Relaxed structures: TaW2S5Se

The amount of P in TaW2S5Se was varied, by putting it in place of one S atom (site 3 of 3) in cells of 36 and 9 atoms. In each cell the atoms and the lattice relaxed.

TaW2S5Se (Cm), relaxed in rVV10 (our DFT code):
{"group": "Cm", "cell": {"a": 5.7, "b": 9.895, "c": 6.467, "beta": 106.9}, "sites": [["S", "2a", 0.2568, 0, 0.7519], ["S", "4b", 0.2465, 0.3303, 0.7447], ["S", "4b", 0.4137, 0.3308, 0.2514], ["Se", "2a", 0.4308, 0, 0.2793], ["Ta", "2a", 0.4957, 0.5, 0.9978], ["W", "4b", 0.0012, 0.3314, 0.9986]]}

TaW2S5Se (Cm), relaxed in LDA (GPAW):
{"group": "Cm", "cell": {"a": 5.539, "b": 9.616, "c": 6.218, "beta": 107.14}, "sites": [["S", "2a", 0.2547, 0, 0.7455], ["S", "4b", 0.2442, 0.3302, 0.7386], ["S", "4b", 0.4159, 0.3306, 0.2579], ["Se", "2a", 0.4332, 0, 0.285], ["Ta", "2a", 0.4958, 0.5, 0.9979], ["W", "4b", 0.0011, 0.3316, 0.9984]]}

TaW2S5Se (Cm), relaxed in BEEF-vdW (VASP):
{"group": "Cm", "cell": {"a": 5.663, "b": 9.832, "c": 6.82, "beta": 105.87}, "sites": [["S", "2a", 0.2629, 0, 0.7674], ["S", "4b", 0.2515, 0.3304, 0.7607], ["S", "4b", 0.4081, 0.3308, 0.2354], ["Se", "2a", 0.4255, 0, 0.2627], ["Ta", "2a", 0.4963, 0.5, 0.9981], ["W", "4b", 0.0011, 0.3313, 0.9989]]}

TaW2S5Se (Cm), relaxed in HSE06+D3(BJ) (our DFT code):
{"group": "Cm", "cell": {"a": 5.536, "b": 9.608, "c": 6.163, "beta": 107.29}, "sites": [["S", "2a", 0.2536, 0, 0.7423], ["S", "4b", 0.2432, 0.3302, 0.736], ["S", "4b", 0.4168, 0.3307, 0.261], ["Se", "2a", 0.4341, 0, 0.2868], ["Ta", "2a", 0.496, 0.5, 0.9979], ["W", "4b", 0.0011, 0.3316, 0.9987]]}

TaW2S5Se (Cm), relaxed in optB88-vdW (CP2K):
{"group": "Cm", "cell": {"a": 5.658, "b": 9.824, "c": 6.462, "beta": 106.82}, "sites": [["S", "2a", 0.2569, 0, 0.7538], ["S", "4b", 0.2471, 0.3304, 0.7463], ["S", "4b", 0.4134, 0.3309, 0.2496], ["Se", "2a", 0.4302, 0, 0.278], ["Ta", "2a", 0.4954, 0.5, 0.9978], ["W", "4b", 0.0013, 0.3313, 0.9984]]}

P substituting for S (site 3 of 3) in TaW2S5Se (Cm), 5% P, relaxed in r2SCAN+D3(BJ) (our DFT code):
36
Lattice="-4.6874 4.8905 6.1066 4.6888 4.88 -6.097 -6.5634 -4.8922 -6.1049" pbc="T T T"
S -2.795 1.652 -7.64
S 0.012 3.217 -7.647
W -6.583 -1.656 -6.061
Ta -3.718 0.014 -6.087
W -0.945 1.64 -6.097
W -3.754 3.233 -6.091
W 1.865 3.229 -6.1
Ta -6.551 4.857 -6.072
Ta -0.911 4.871 -6.095
S -2.783 -1.658 -4.553
S -5.653 0.006 -4.588
S 0.017 3.218 -4.555
S -2.822 4.858 -4.576
S 2.769 4.873 -4.591
P -5.595 -3.215 -4.541
S -2.793 1.655 -4.544
S -5.604 3.214 -4.541
Se -7.532 -0.009 -1.695
Se -1.91 0.001 -1.696
Se -4.723 4.9 -1.702
Se 0.91 4.88 -1.677
S -4.676 1.655 -1.535
S 0.954 1.661 -1.511
S -7.493 3.233 -1.519
S -1.869 3.227 -1.526
S -1.854 6.537 -1.533
S 0.959 8.115 -1.53
W -8.44 1.626 0.042
W -2.829 1.649 0.009
W -5.631 3.245 0.004
Ta -2.798 4.89 0.011
W -0.005 6.539 0.012
S -4.679 1.656 1.549
S -4.717 4.89 1.512
S -1.886 3.227 1.564
S -1.861 6.542 1.553

P substituting for S (site 3 of 3) in TaW2S5Se (Cm), 5% P, relaxed in rVV10 (our DFT code):
36
Lattice="-4.7503 4.9592 6.1596 4.752 4.9489 -6.15 -6.6592 -4.9613 -6.1636" pbc="T T T"
S -2.838 1.673 -7.719
S 0.01 3.264 -7.724
W -0.962 1.664 -6.15
W 1.887 3.273 -6.153
W -6.676 -1.681 -6.119
Ta -3.775 0.01 -6.143
W -3.81 3.279 -6.147
Ta -6.646 4.928 -6.13
Ta -0.925 4.94 -6.148
P -5.68 -3.266 -4.574
S -2.826 -1.68 -4.583
S -5.736 0.007 -4.623
S -2.839 1.677 -4.575
S -5.689 3.261 -4.575
S 0.013 3.264 -4.582
S -2.864 4.929 -4.61
S 2.808 4.941 -4.621
Se -7.634 -0.008 -1.733
Se -1.934 0 -1.733
Se 0.925 4.949 -1.714
Se -4.787 4.968 -1.737
S -4.74 1.677 -1.56
S -1.894 3.275 -1.55
S -1.881 6.628 -1.558
S 0.972 8.232 -1.552
S 0.967 1.681 -1.537
S -7.598 3.28 -1.548
W -8.563 1.653 0.038
W -2.867 1.672 0.009
W -5.711 3.289 0.003
Ta -2.837 4.958 0.012
W -0.007 6.631 0.013
S -4.784 4.958 1.533
S -4.744 1.678 1.573
S -1.911 3.274 1.589
S -1.889 6.633 1.58

P substituting for S (site 3 of 3) in TaW2S5Se (Cm), 5% P, relaxed in BEEF-vdW (VASP):
36
Lattice="-4.7197 4.9269 6.5164 4.7209 4.915 -6.5052 -6.6141 -4.9284 -6.519" pbc="T T T"
S -2.822 1.662 -8.06
S 0.014 3.245 -8.068
W -6.632 -1.678 -6.478
Ta -3.751 0.01 -6.496
W -0.953 1.653 -6.512
W -3.782 3.26 -6.501
W 1.876 3.251 -6.51
Ta -6.602 4.897 -6.488
Ta -0.923 4.905 -6.504
S -5.703 0.005 -4.987
S -2.849 4.895 -4.97
S 2.786 4.907 -4.986
P -5.638 -3.24 -4.933
S -2.804 -1.672 -4.947
S -2.813 1.666 -4.94
S -5.646 3.239 -4.938
S 0.016 3.24 -4.947
Se -7.586 -0.008 -1.729
Se -1.924 0.001 -1.729
Se -4.758 4.931 -1.734
Se 0.916 4.916 -1.706
S -4.707 1.666 -1.547
S 0.961 1.671 -1.531
S -7.548 3.257 -1.532
S -1.883 3.252 -1.54
S -1.868 6.586 -1.545
S 0.967 8.176 -1.54
W -8.51 1.638 0.037
W -2.846 1.664 0.008
W -5.671 3.268 0.003
Ta -2.823 4.924 0.01
W -0.005 6.589 0.012
S -4.758 4.926 1.526
S -4.71 1.667 1.565
S -1.898 3.253 1.581
S -1.873 6.588 1.57

P substituting for S (site 3 of 3) in TaW2S5Se (Cm), 5% P, relaxed in HSE06+D3(BJ) (our DFT code) (doubtful: this method may have relaxed the cell to another structure than the given one):
36
Lattice="-4.6142 4.8116 5.8544 4.6088 4.789 -5.8406 -6.4631 -4.8055 -5.8608" pbc="T T T"
S -2.759 1.628 -7.405
S 0.006 3.151 -7.408
W 1.832 3.172 -5.853
Ta -3.659 0.027 -5.84
W -0.944 1.607 -5.85
W -3.694 3.198 -5.845
Ta -6.464 4.762 -5.836
Ta -0.908 4.779 -5.847
P -5.481 -3.117 -4.262
S -2.738 -1.644 -4.312
S -5.577 0.003 -4.342
S -2.762 1.632 -4.292
S -5.529 3.171 -4.291
S 0.014 3.156 -4.305
S -2.769 4.759 -4.297
S 2.729 4.787 -4.332
Se -7.408 -0.008 -1.714
Se -1.873 0 -1.701
Se -4.659 4.829 -1.706
Se 0.885 4.783 -1.657
S -4.598 1.628 -1.543
S 0.939 1.635 -1.492
S -7.385 3.167 -1.513
S -1.85 3.18 -1.548
S -1.826 6.425 -1.541
S 0.933 7.977 -1.535
W -2.777 1.638 0.003
W -5.534 3.196 0.001
Ta -2.758 4.807 0.006
W -0.014 6.43 0.018
W -8.306 1.551 0.052
W -0.067 3.164 0.057
S -4.604 1.625 1.542
S -4.648 4.813 1.516
S -1.88 3.179 1.581
S -1.843 6.431 1.555

P substituting for S (site 3 of 3) in TaW2S5Se (Cm), 5% P, relaxed in optB88-vdW (CP2K):
36
Lattice="-4.7174 4.9242 6.16 4.7184 4.9139 -6.1508 -6.6097 -4.9255 -6.162" pbc="T T T"
S -2.818 1.66 -7.706
S 0.01 3.244 -7.711
W 1.875 3.248 -6.152
W -6.63 -1.666 -6.118
Ta -3.746 0.01 -6.142
W -0.955 1.654 -6.15
W -3.783 3.256 -6.146
Ta -6.597 4.89 -6.13
Ta -0.917 4.907 -6.147
P -5.639 -3.241 -4.58
S -2.806 -1.667 -4.592
S -5.691 0.008 -4.634
S -2.818 1.665 -4.586
S -5.648 3.239 -4.584
S 0.013 3.242 -4.593
S -2.841 4.895 -4.621
S 2.79 4.907 -4.633
Se -7.578 -0.008 -1.724
Se -1.919 0.001 -1.724
Se -4.751 4.931 -1.728
Se 0.919 4.914 -1.707
S -4.707 1.664 -1.548
S 0.959 1.668 -1.524
S -7.543 3.259 -1.536
S -1.882 3.253 -1.54
S -1.869 6.58 -1.547
S 0.963 8.174 -1.542
W -8.497 1.642 0.039
W -2.848 1.663 0.011
W -5.671 3.264 0.005
Ta -2.814 4.924 0.012
W -0.009 6.585 0.013
S -4.747 4.923 1.521
S -4.711 1.665 1.565
S -1.899 3.252 1.579
S -1.876 6.585 1.57

P substituting for S (site 3 of 3) in TaW2S5Se (Cm), 20% P, relaxed in r2SCAN+D3(BJ) (our DFT code):
9
Lattice="-5.6492 -0.0046 0.0077 -2.8206 4.9069 0.0279 1.8906 -0.0281 -5.9933" pbc="T T T"
W -0.942 1.627 -5.95
W -3.761 3.223 -5.951
Ta -6.565 4.863 -5.948
S -2.84 4.87 -4.457
P -2.796 1.634 -4.437
S -5.621 3.206 -4.42
Se -1.924 0.011 -1.695
S -4.683 1.668 -1.513
S -1.874 3.241 -1.519

P substituting for S (site 3 of 3) in TaW2S5Se (Cm), 20% P, relaxed in rVV10 (our DFT code):
9
Lattice="-5.7285 -0.0049 0.0039 -2.86 4.9764 0.0281 1.913 -0.0305 -6.0805" pbc="T T T"
W -0.961 1.648 -6.038
W -3.818 3.265 -6.039
Ta -6.659 4.932 -6.038
P -2.841 1.654 -4.498
S -5.706 3.249 -4.484
S -2.883 4.936 -4.522
Se -1.948 0.01 -1.732
S -4.75 1.69 -1.541
S -1.9 3.289 -1.542

P substituting for S (site 3 of 3) in TaW2S5Se (Cm), 20% P, relaxed in LDA (GPAW):
9
Lattice="-5.5625 -0.0019 0.0056 -2.7796 4.8299 0.0432 1.8596 -0.0495 -5.7974" pbc="T T T"
W -3.715 3.16 -5.75
W -0.921 1.576 -5.748
Ta -6.47 4.765 -5.747
P -2.758 1.579 -4.223
S -5.539 3.136 -4.216
S -2.797 4.765 -4.245
Se -1.898 0.023 -1.704
S -4.606 1.65 -1.5
S -1.849 3.189 -1.515

P substituting for S (site 3 of 3) in TaW2S5Se (Cm), 20% P, relaxed in BEEF-vdW (VASP):
9
Lattice="-5.6865 -0.0055 0.0025 -2.8385 4.9405 0.0286 1.8971 -0.0305 -6.3146" pbc="T T T"
W -0.956 1.636 -6.279
W -3.789 3.239 -6.276
Ta -6.614 4.896 -6.271
S -2.869 4.9 -4.763
P -2.818 1.644 -4.737
S -5.663 3.222 -4.727
Se -1.932 0.007 -1.73
S -4.717 1.679 -1.534
S -1.884 3.268 -1.531

P substituting for S (site 3 of 3) in TaW2S5Se (Cm), 20% P, relaxed in HSE06+D3(BJ) (our DFT code):
9
Lattice="-5.5552 -0.0047 0.0236 -2.7736 4.8272 0.0274 1.8763 -0.0186 -5.74" pbc="T T T"
W -0.905 1.606 -5.687
W -3.682 3.184 -5.688
Ta -6.44 4.79 -5.688
P -2.728 1.619 -4.166
S -5.508 3.168 -4.154
S -2.768 4.8 -4.191
Se -1.901 0.013 -1.687
S -4.603 1.641 -1.5
S -1.852 3.178 -1.528

P substituting for S (site 3 of 3) in TaW2S5Se (Cm), 20% P, relaxed in optB88-vdW (CP2K):
9
Lattice="-5.6887 -0.0041 0.0021 -2.8408 4.9424 0.0284 1.8978 -0.0321 -6.0763" pbc="T T T"
W -0.954 1.636 -6.036
W -3.797 3.242 -6.036
Ta -6.615 4.895 -6.036
P -2.824 1.642 -4.5
S -5.67 3.226 -4.492
S -2.864 4.901 -4.531
Se -1.931 0.01 -1.725
S -4.719 1.678 -1.529
S -1.887 3.269 -1.531
